Crystal record: CsYO2 (P4mm)

CsYO2 was derived from CsLaO2 (P4mm; itself made from BaO by substitution) by replacing La by Y.

The geometry is from LDA (VASP, 520 eV cutoff) under symmetry constraints. Single-point runs followed with rSCAN (VASP). Values from the machine-learned potential MACE-MPA-0 follow a separate relaxation.

Computing times, on virtual CPUs of a shared server
Method | k-points | One run
LDA (VASP) | 9×9×9 | 53 s on 1 CPU
rSCAN (VASP) | 9×9×9 | 3.1 min on 1 CPU
MACE-MPA-0 | n/a | under 1 s on 1 CPU
One run is the wall time to compute the 4-atom cell from scratch, at fixed geometry with those k-points, plus any analysis of its bands, orbitals and charges, which differs between methods.

A machine-learned potential finds that this structure, once disturbed, distorts and gains at least 346 meV per atom.

The crystal is tetragonal (P4mm). Its primitive cell in JSON:
{"lattice_angstrom": [[4.2199, 0.0, 0.0], [0.0, 4.2199, 0.0], [0.0, 0.0, 4.5155]], "species": ["O", "O", "Cs", "Y"], "fractional": [[0.5, 0.0, 0.0719], [0.0, 0.5, 0.0719], [0.5, 0.5, 0.674], [0.0, 0.0, 0.1821]]}

Cs has 4 O at 2.77 Å; Y has 4 O at 2.17 Å.

At 0 K, MACE-MPA-0 finds it unstable, with imaginary vibration at the zone centre (down to 55i cm⁻¹).

Property | LDA | MACE-MPA-0 | rSCAN
Band gap (eV) | 0.37 | n/a | 0.70
Formation energy (eV/atom) | −2.490 | −2.296 | n/a
Volume per atom (Å³) | 20.10 | 24.09 | n/a
Harmonic-mean electron mass (m_e) | 0.808 | n/a | n/a

In LDA the gap is nearly direct; the valence edge is mainly O p. In Quantum ESPRESSO, LDA gives a band gap of 0.46 eV. Local-orbital PBE in the program CP2K disagrees on the band gap, giving 0.10 eV.